Relaxed structures: SnPb3SeTe3

In SnPb3SeTe3, every Sn atom was replaced by Cr, Fe, Cd or Pt. Each began in the structure of SnPb3SeTe3, and the atoms and the lattice relaxed within its symmetry.

SnPb3SeTe3 (R3m), relaxed in r2SCAN:
{"group": "R3m", "cell": {"a": 4.528, "c": 44.365}, "sites": [["Pb", "3a", 0, 0, 0], ["Pb", "3a", 0, 0, 0.497], ["Pb", "3a", 0, 0, 0.7538], ["Se", "3a", 0, 0, 0.1257], ["Sn", "3a", 0, 0, 0.2486], ["Te", "3a", 0, 0, 0.3771], ["Te", "3a", 0, 0, 0.6232], ["Te", "3a", 0, 0, 0.8745]]}

SnPb3SeTe3 (R3m), relaxed in r2SCAN+rVV10:
{"group": "R3m", "cell": {"a": 4.5, "c": 44.067}, "sites": [["Pb", "3a", 0, 0, 0.0001], ["Pb", "3a", 0, 0, 0.4969], ["Pb", "3a", 0, 0, 0.7539], ["Se", "3a", 0, 0, 0.1257], ["Sn", "3a", 0, 0, 0.2486], ["Te", "3a", 0, 0, 0.3771], ["Te", "3a", 0, 0, 0.6232], ["Te", "3a", 0, 0, 0.8745]]}

CrPb3SeTe3 (R3m), spin-polarized, relaxed in PBEsol:
{"group": "R3m", "cell": {"a": 4.28, "c": 43.809}, "sites": [["Cr", "3a", 0, 0, 0.7513], ["Pb", "3a", 0, 0, 0.0038], ["Pb", "3a", 0, 0, 0.2461], ["Pb", "3a", 0, 0, 0.4988], ["Se", "3a", 0, 0, 0.8717], ["Te", "3a", 0, 0, 0.1165], ["Te", "3a", 0, 0, 0.3861], ["Te", "3a", 0, 0, 0.6256]]}

CrPb3SeTe3 (R3m), spin-polarized, relaxed in r2SCAN+rVV10:
{"group": "R3m", "cell": {"a": 4.352, "c": 43.666}, "sites": [["Cr", "3a", 0, 0, 0.7513], ["Pb", "3a", 0, 0, 0.0036], ["Pb", "3a", 0, 0, 0.246], ["Pb", "3a", 0, 0, 0.4991], ["Se", "3a", 0, 0, 0.8723], ["Te", "3a", 0, 0, 0.1181], ["Te", "3a", 0, 0, 0.3845], ["Te", "3a", 0, 0, 0.6252]]}

FePb3SeTe3 (R3m), spin-polarized, not the ground state, relaxed in PBEsol:
{"group": "R3m", "cell": {"a": 4.292, "c": 43.039}, "sites": [["Fe", "3a", 0, 0, 0.7513], ["Pb", "3a", 0, 0, 0.0048], ["Pb", "3a", 0, 0, 0.2459], ["Pb", "3a", 0, 0, 0.4978], ["Se", "3a", 0, 0, 0.8718], ["Te", "3a", 0, 0, 0.1167], ["Te", "3a", 0, 0, 0.3859], ["Te", "3a", 0, 0, 0.6258]]}

FePb3SeTe3 (R3m), spin-polarized, not the ground state, relaxed in r2SCAN+rVV10:
{"group": "R3m", "cell": {"a": 4.348, "c": 43.299}, "sites": [["Fe", "3a", 0, 0, 0.7513], ["Pb", "3a", 0, 0, 0.0042], ["Pb", "3a", 0, 0, 0.2459], ["Pb", "3a", 0, 0, 0.4985], ["Se", "3a", 0, 0, 0.8721], ["Te", "3a", 0, 0, 0.1181], ["Te", "3a", 0, 0, 0.3846], ["Te", "3a", 0, 0, 0.6253]]}

CdPb3SeTe3 (R3m), relaxed in PBEsol:
{"group": "R3m", "cell": {"a": 4.423, "c": 43.103}, "sites": [["Cd", "3a", 0, 0, 0.2487], ["Pb", "3a", 0, 0, 0.4989], ["Pb", "3a", 0, 0, 0.7541], ["Pb", "3a", 0, 0, 0.9983], ["Se", "3a", 0, 0, 0.1266], ["Te", "3a", 0, 0, 0.3759], ["Te", "3a", 0, 0, 0.6195], ["Te", "3a", 0, 0, 0.8779]]}

CdPb3SeTe3 (R3m), relaxed in r2SCAN+rVV10:
{"group": "R3m", "cell": {"a": 4.451, "c": 43.478}, "sites": [["Cd", "3a", 0, 0, 0.7513], ["Pb", "3a", 0, 0, 0.0016], ["Pb", "3a", 0, 0, 0.2459], ["Pb", "3a", 0, 0, 0.5011], ["Se", "3a", 0, 0, 0.8734], ["Te", "3a", 0, 0, 0.1224], ["Te", "3a", 0, 0, 0.3802], ["Te", "3a", 0, 0, 0.624]]}

PtPb3SeTe3 (R3m), relaxed in PBEsol:
{"group": "R3m", "cell": {"a": 4.139, "c": 46.021}, "sites": [["Pb", "3a", 0, 0, 0.5006], ["Pb", "3a", 0, 0, 0.753], ["Pb", "3a", 0, 0, 0.9965], ["Pt", "3a", 0, 0, 0.2483], ["Se", "3a", 0, 0, 0.1297], ["Te", "3a", 0, 0, 0.3742], ["Te", "3a", 0, 0, 0.6113], ["Te", "3a", 0, 0, 0.8865]]}

PtPb3SeTe3 (R3m), relaxed in r2SCAN+rVV10:
{"group": "R3m", "cell": {"a": 4.178, "c": 45.944}, "sites": [["Pb", "3a", 0, 0, 0.0042], ["Pb", "3a", 0, 0, 0.2474], ["Pb", "3a", 0, 0, 0.4993], ["Pt", "3a", 0, 0, 0.752], ["Se", "3a", 0, 0, 0.8698], ["Te", "3a", 0, 0, 0.1137], ["Te", "3a", 0, 0, 0.3881], ["Te", "3a", 0, 0, 0.6254]]}
